Relaxed structures: Zr2Ta3Ge4

In Zr2Ta3Ge4, one Ta atom in 12 (14-fold site) was replaced by Sc or Nb. All runs used one cell of 36 atoms, in which the atoms and the lattice relaxed.

Zr2Ta3Ge4 (P21/c), relaxed in HSE12s:
{"group": "P2_1/c", "cell": {"a": 6.962, "b": 6.948, "c": 6.833, "beta": 109.91}, "sites": [["Ge", "4e", 0.0117, 0.1314, 0.6343], ["Ge", "4e", 0.4213, 0.535, 0.6521], ["Ta", "2a", 0, 0, 0], ["Ta", "4e", 0.2487, 0.6742, 0.2558], ["Zr", "4e", 0.3145, 0.1698, 0.4467]]}

Zr2Ta3Ge4 (P21/c), relaxed in HSE06:
{"group": "P2_1/c", "cell": {"a": 6.966, "b": 6.952, "c": 6.838, "beta": 109.93}, "sites": [["Ge", "4e", 0.0117, 0.1316, 0.6345], ["Ge", "4e", 0.4211, 0.535, 0.6525], ["Ta", "2a", 0, 0, 0], ["Ta", "4e", 0.2488, 0.6739, 0.2559], ["Zr", "4e", 0.3145, 0.1699, 0.4471]]}

Sc substituting for Ta (14-fold site) in Zr2Ta3Ge4 (P21/c), 1 in 12, relaxed in r2SCAN:
36
Lattice="4.6496 -0.0079 6.4575 -2.3447 6.9817 6.4495 -2.3294 -6.9822 6.4556" pbc="T T T"
Ta 0 0 0
Ta -1.165 -3.491 3.228
Sc -1.172 3.491 3.225
Ge -1.398 -0.917 4.091
Ta -0.017 1.193 4.89
Ge 2.064 -0.249 5.475
Zr -0.011 -2.304 6.108
Ta -2.337 0 6.453
Zr 2.324 2.288 6.789
Ge -2.57 -2.569 7.33
Ge -2.583 4.403 7.316
Ge 0.247 0.24 7.439
Ta 2.341 -1.221 8.036
Ta -1.165 -4.718 8.082
Ta -1.205 2.274 8.102
Ge 0.902 -3.251 8.709
Ge 0.897 3.729 8.7
Ge 3.718 0.917 8.816
Zr -1.17 -1.177 9.345
Zr -1.198 5.782 9.327
Zr 1.174 -5.79 10.035
Zr 1.146 1.169 10.018
Ge -3.742 -0.926 10.547
Ge -0.921 -3.737 10.663
Ge -0.927 3.243 10.653
Ta 1.18 -2.283 11.26
Ta -2.365 1.213 11.326
Ta 1.141 4.71 11.28
Ge -0.271 -0.249 11.924
Ge 2.558 -4.411 12.046
Ge 2.545 2.561 12.033
Zr -2.348 -2.296 12.574
Zr -0.013 2.296 13.254
Ge -2.089 0.241 13.887
Ta -0.007 -1.201 14.472
Ge 1.373 0.909 15.272

Sc substituting for Ta (14-fold site) in Zr2Ta3Ge4 (P21/c), 1 in 12, relaxed in PBEsol:
36
Lattice="4.6243 -0.0073 6.4117 -2.3286 6.9407 6.402 -2.3146 -6.9413 6.4077" pbc="T T T"
Ta 0 0 0
Ta -1.157 -3.471 3.204
Sc -1.164 3.47 3.201
Ge -1.379 -0.915 4.065
Ta -0.017 1.192 4.854
Ge 2.054 -0.243 5.437
Zr -0.007 -2.294 6.063
Ta -2.322 0 6.405
Zr 2.31 2.279 6.741
Ge -2.544 -2.551 7.281
Ge -2.555 4.381 7.266
Ge 0.247 0.234 7.384
Ta -1.159 -4.692 8.027
Ta 2.329 -1.216 7.977
Ta -1.194 2.258 8.043
Ge 0.899 -3.236 8.647
Ge 0.894 3.703 8.637
Ge 3.689 0.916 8.748
Zr -1.16 -1.169 9.276
Zr -1.185 5.752 9.259
Zr 1.141 1.161 9.946
Zr 1.166 -5.76 9.962
Ge -3.708 -0.924 10.473
Ge -0.913 -3.711 10.584
Ge -0.918 3.228 10.575
Ta 1.176 -2.266 11.179
Ta -2.348 1.208 11.245
Ta 1.14 4.684 11.195
Ge -0.265 -0.242 11.838
Ge 2.525 2.543 11.94
Ge 2.536 -4.389 11.955
Zr -2.329 -2.287 12.48
Zr -0.011 2.286 13.158
Ge -2.073 0.235 13.785
Ta -0.002 -1.2 14.368
Ge 1.36 0.907 15.156

Sc substituting for Ta (14-fold site) in Zr2Ta3Ge4 (P21/c), 1 in 12, relaxed in HSE12s:
36
Lattice="4.6431 -0.008 6.4431 -2.335 6.965 6.4303 -2.32 -6.966 6.4368" pbc="T T T"
Ta 0 0 0
Ta -1.16 -3.483 3.218
Sc -1.167 3.483 3.215
Ge -1.388 -0.913 4.077
Ta -0.015 1.193 4.876
Ge 2.059 -0.247 5.466
Zr -0.005 -2.299 6.091
Ta -2.327 0 6.434
Zr 2.322 2.284 6.774
Ge -2.556 -2.566 7.308
Ge -2.569 4.39 7.292
Ge 0.255 0.237 7.416
Ta 2.341 -1.224 8.017
Ta -1.159 -4.712 8.059
Ta -1.198 2.264 8.078
Ge 0.902 -3.247 8.69
Ge 0.897 3.717 8.68
Ge 3.71 0.913 8.796
Zr -1.159 -1.173 9.317
Zr -1.187 5.769 9.298
Zr 1.175 -5.778 10.012
Zr 1.147 1.164 9.993
Ge -3.722 -0.922 10.514
Ge -0.908 -3.726 10.631
Ge -0.914 3.238 10.62
Ta 1.186 -2.273 11.232
Ta -2.353 1.215 11.293
Ta 1.147 4.703 11.251
Ge -0.267 -0.246 11.895
Ge 2.557 -4.399 12.018
Ge 2.545 2.557 12.002
Zr -2.333 -2.293 12.536
Zr -0.006 2.29 13.219
Ge -2.07 0.238 13.844
Ta 0.003 -1.202 14.434
Ge 1.376 0.904 15.233

Sc substituting for Ta (14-fold site) in Zr2Ta3Ge4 (P21/c), 1 in 12, relaxed in HSE06:
36
Lattice="4.644 -0.008 6.446 -2.3374 6.9689 6.4346 -2.3225 -6.97 6.4412" pbc="T T T"
Ta 0 0 0
Ta -1.161 -3.485 3.221
Sc -1.169 3.484 3.217
Ge -1.39 -0.915 4.081
Ta -0.016 1.193 4.878
Ge 2.06 -0.247 5.466
Zr -0.007 -2.301 6.097
Ta -2.33 -0.001 6.438
Zr 2.322 2.285 6.776
Ge -2.56 -2.566 7.315
Ge -2.572 4.394 7.298
Ge 0.252 0.237 7.422
Ta 2.34 -1.223 8.021
Ta -1.161 -4.713 8.065
Ta -1.199 2.267 8.083
Ge 0.902 -3.249 8.693
Ge 0.897 3.719 8.683
Ge 3.71 0.916 8.799
Zr -1.162 -1.175 9.325
Zr -1.19 5.772 9.306
Zr 1.174 -5.781 10.015
Zr 1.147 1.166 9.997
Ge -3.726 -0.925 10.523
Ge -0.913 -3.728 10.639
Ge -0.918 3.239 10.629
Ta 1.184 -2.276 11.238
Ta -2.356 1.213 11.301
Ta 1.145 4.703 11.256
Ge -0.268 -0.247 11.9
Ge 2.556 -4.403 12.023
Ge 2.544 2.557 12.007
Zr -2.338 -2.294 12.546
Zr -0.009 2.291 13.225
Ge -2.076 0.238 13.855
Ta 0 -1.202 14.444
Ge 1.374 0.906 15.241

Nb substituting for Ta (14-fold site) in Zr2Ta3Ge4 (P21/c), 1 in 12, relaxed in r2SCAN:
36
Lattice="4.6407 -0.0019 6.4431 -2.3411 6.9679 6.4422 -2.3378 -6.9683 6.4439" pbc="T T T"
Ta 0 0 0
Ta -1.169 -3.484 3.222
Nb -1.171 3.484 3.221
Ge -1.406 -0.918 4.088
Ta -0.028 1.205 4.874
Ge 2.061 -0.247 5.46
Zr -0.021 -2.3 6.101
Ta -2.339 0 6.443
Zr 2.323 2.297 6.784
Ge -2.576 -2.565 7.309
Ge -2.578 4.401 7.309
Ge 0.241 0.245 7.428
Ta 2.331 -1.211 8.016
Ta -1.196 -4.696 8.089
Ta -1.202 2.274 8.093
Ge 0.891 -3.24 8.682
Ge 0.888 3.732 8.68
Ge 3.71 0.914 8.799
Zr -1.19 -1.184 9.323
Zr -1.194 5.781 9.323
Zr 1.156 -5.783 10.006
Zr 1.152 1.182 10.006
Ge -3.748 -0.916 10.53
Ge -0.926 -3.734 10.649
Ge -0.93 3.237 10.647
Ta 1.163 -2.277 11.236
Ta 1.158 4.693 11.24
Ta -2.369 1.209 11.313
Ge -0.279 -0.248 11.902
Ge 2.54 -4.404 12.02
Ge 2.537 2.563 12.02
Zr -2.361 -2.299 12.545
Zr -0.017 2.297 13.228
Ge -2.1 0.244 13.87
Ta -0.01 -1.207 14.455
Ge 1.368 0.916 15.241

Nb substituting for Ta (14-fold site) in Zr2Ta3Ge4 (P21/c), 1 in 12, relaxed in PBEsol:
36
Lattice="4.615 -0.0017 6.3986 -2.3254 6.9297 6.396 -2.3221 -6.9298 6.3974" pbc="T T T"
Ta 0 0 0
Ta -1.161 -3.465 3.199
Nb -1.163 3.465 3.198
Ge -1.387 -0.917 4.063
Ta -0.027 1.201 4.839
Ge 2.051 -0.241 5.423
Zr -0.017 -2.29 6.058
Ta -2.324 0 6.397
Zr 2.307 2.288 6.736
Ge -2.549 -2.548 7.263
Ge -2.55 4.381 7.261
Ge 0.241 0.24 7.374
Ta -1.186 -4.673 8.032
Ta 2.319 -1.207 7.96
Ta -1.191 2.259 8.035
Ge 0.889 -3.226 8.622
Ge 0.887 3.706 8.621
Ge 3.679 0.915 8.734
Zr -1.177 -1.174 9.257
Zr -1.181 5.753 9.257
Zr 1.149 -5.755 9.935
Zr 1.144 1.173 9.936
Ge -3.712 -0.917 10.458
Ge -0.92 -3.708 10.571
Ge -0.921 3.224 10.571
Ta 1.159 -2.261 11.157
Ta -2.352 1.205 11.232
Ta 1.154 4.671 11.161
Ge -0.274 -0.242 11.818
Ge 2.518 -4.383 11.931
Ge 2.517 2.547 11.929
Zr -2.34 -2.29 12.456
Zr -0.016 2.288 13.134
Ge -2.083 0.239 13.769
Ta -0.006 -1.203 14.353
Ge 1.354 0.915 15.129

Nb substituting for Ta (14-fold site) in Zr2Ta3Ge4 (P21/c), 1 in 12, relaxed in HSE12s:
36
Lattice="4.6329 -0.0013 6.4272 -2.3313 6.9491 6.4228 -2.3291 -6.9494 6.424" pbc="T T T"
Ta 0 0 0
Ta -1.165 -3.475 3.212
Nb -1.166 3.475 3.211
Ge -1.396 -0.912 4.074
Ta -0.028 1.209 4.857
Ge 2.054 -0.243 5.448
Zr -0.016 -2.294 6.081
Ta -2.33 0 6.423
Zr 2.319 2.293 6.769
Ge -2.562 -2.562 7.287
Ge -2.563 4.387 7.285
Ge 0.249 0.243 7.403
Ta 2.332 -1.212 7.995
Ta -1.192 -4.688 8.066
Ta -1.196 2.263 8.068
Ge 0.889 -3.233 8.661
Ge 0.886 3.719 8.66
Ge 3.7 0.911 8.778
Zr -1.18 -1.18 9.293
Zr -1.184 5.767 9.293
Zr 1.156 -5.769 9.981
Zr 1.153 1.179 9.981
Ge -3.728 -0.912 10.496
Ge -0.914 -3.72 10.614
Ge -0.916 3.231 10.613
Ta 1.168 -2.264 11.206
Ta 1.165 4.686 11.208
Ta -2.359 1.211 11.279
Ge -0.277 -0.244 11.871
Ge 2.535 -4.388 11.989
Ge 2.534 2.561 11.987
Zr -2.346 -2.294 12.505
Zr -0.011 2.293 13.193
Ge -2.081 0.242 13.826
Ta 0.001 -1.211 14.417
Ge 1.369 0.911 15.2

Nb substituting for Ta (14-fold site) in Zr2Ta3Ge4 (P21/c), 1 in 12, relaxed in HSE06:
36
Lattice="4.6347 -0.0014 6.4308 -2.334 6.9534 6.4275 -2.3314 -6.9537 6.4287" pbc="T T T"
Ta 0 0 0
Ta -1.166 -3.477 3.214
Nb -1.167 3.477 3.214
Ge -1.398 -0.915 4.078
Ta -0.028 1.207 4.862
Ge 2.057 -0.244 5.449
Zr -0.017 -2.296 6.088
Ta -2.333 0 6.428
Zr 2.319 2.294 6.77
Ge -2.565 -2.562 7.294
Ge -2.566 4.391 7.292
Ge 0.246 0.243 7.41
Ta 2.331 -1.211 8
Ta -1.193 -4.688 8.072
Ta -1.197 2.267 8.074
Ge 0.89 -3.235 8.664
Ge 0.888 3.721 8.663
Ge 3.702 0.913 8.782
Zr -1.183 -1.181 9.302
Zr -1.186 5.771 9.302
Zr 1.156 -5.772 9.985
Zr 1.152 1.179 9.985
Ge -3.732 -0.915 10.505
Ge -0.919 -3.723 10.624
Ge -0.921 3.233 10.623
Ta 1.167 -2.268 11.213
Ta 1.163 4.687 11.215
Ta -2.362 1.209 11.287
Ge -0.277 -0.245 11.877
Ge 2.536 -4.393 11.995
Ge 2.534 2.56 11.993
Zr -2.35 -2.296 12.517
Zr -0.013 2.294 13.199
Ge -2.087 0.242 13.838
Ta -0.003 -1.209 14.425
Ge 1.367 0.913 15.209
